Computed properties of La3Cu2 (I4/mmm)

The starting structure is a calculated one from the Alexandria database (agm003288110).

Method
Our DFT code relaxed the cell in PBEsol, with our DFT code's soft PAW datasets, plane waves to 420 eV, Gaussian smearing of 0.1 eV. A copy was also relaxed with the hybrid HSE06 (our DFT code), the machine-learned potential SevenNet-l3i5 and r2SCAN (VASP).

Computing times, on virtual CPUs of a shared AMD EPYC server
Method | k-points | One run
PBEsol (our DFT code) | 10×10×10 | 36 s on 1 CPU
r2SCAN (VASP) | 10×10×10 | not given
MS1 (VASP) | 10×10×10 | not given
HSE06 (our DFT code) | 8×8×8 | 64 s on 8 CPUs
SevenNet-l3i5 | n/a | under 1 s on 1 CPU
One run is the wall time to compute the 5-atom cell from scratch, at fixed geometry with those k-points, plus any analysis of its bands, orbitals and charges, which differs between methods.

HSE06 tends to make a metal's bands too wide and its moments too large, so a GGA is often nearer to measurement. The density of states is a broadened average over interpolated bands, and can be 20% or more from the value at the Fermi level itself.

Structure
The crystal is tetragonal, I4/mmm (No. 139), with a = 3.623 Å, c = 19.016 Å. Its sites are Cu 4e (0, 0, 0.4049); La 2a (0, 0, 0), 4e (0, 0, 0.1827).

Properties
Property | Method and value
Formation energy (eV/atom) | PBEsol gives −0.062, HSE06 gives −0.114, SevenNet-l3i5 gives −0.134, r2SCAN gives −0.096
Volume per atom (Å³) | PBEsol gives 24.96, HSE06 gives 27.86, SevenNet-l3i5 gives 27.20, r2SCAN gives 27.05
Bulk modulus (GPa) | PBEsol gives 41, SevenNet-l3i5 gives 43
Density of states at E_F (states/eV per atom) | PBEsol gives 1.11, HSE06 gives 0.93, r2SCAN gives 1.07
Shear modulus (GPa) | PBEsol gives 21, SevenNet-l3i5 gives 12
Debye temperature from elasticity (K) | PBEsol gives 194, SevenNet-l3i5 gives 151
Highest phonon at Γ (cm⁻¹) | PBEsol gives 114, HSE06 gives 111, SevenNet-l3i5 gives 94

It has no band gap in PBEsol, and the states at the Fermi level are mainly La d. It has none in HSE06 either.

Stability
At 0 K, PBEsol finds no imaginary vibration at the zone centre, though SevenNet-l3i5 finds it unstable, with imaginary vibration in a supercell of 80 atoms (down to 51i cm⁻¹).